Relaxed structures: ZrMoS4

Sheets with different numbers of (100) layers were taken from layered ZrMoS4, stacked as in the bulk. Indices refer to the conventional cell of the ordered crystal (Pmma). On the hexagonal axes of the simpler crystal in which Zr and Mo aren't told apart, (100) is of the type {0001}. Each sheet stands free in vacuum, and its atoms and in-plane lattice relaxed.

A sheet of ZrMoS4 (Pmma), 1 layer, relaxed in PBE+D3(BJ) (VASP):
6
Lattice="3.3152 0 0 0 5.8633 0 0 0 16.1835" pbc="T T F"
S 0 3.818 6.489
S 1.658 1.083 6.557
Mo 0 1.959 8.092
Zr 1.658 4.84 8.092
S 1.658 1.083 9.627
S 0 3.818 9.695

A sheet of ZrMoS4 (Pmma), 2 layers, relaxed in PBE+D3(BJ) (VASP):
12
Lattice="3.3133 0 0 0 5.8559 0 0 0 22.0934" pbc="T T F"
S 1.657 1.094 6.532
S 0 3.816 6.457
Mo 0 1.964 8.079
Zr 1.657 4.841 8.054
S 1.657 1.075 9.598
S 0 3.82 9.657
S 0 2.036 12.436
S 1.657 4.781 12.495
Zr 1.657 1.015 14.039
Mo 0 3.891 14.015
S 0 2.04 15.636
S 1.657 4.761 15.561
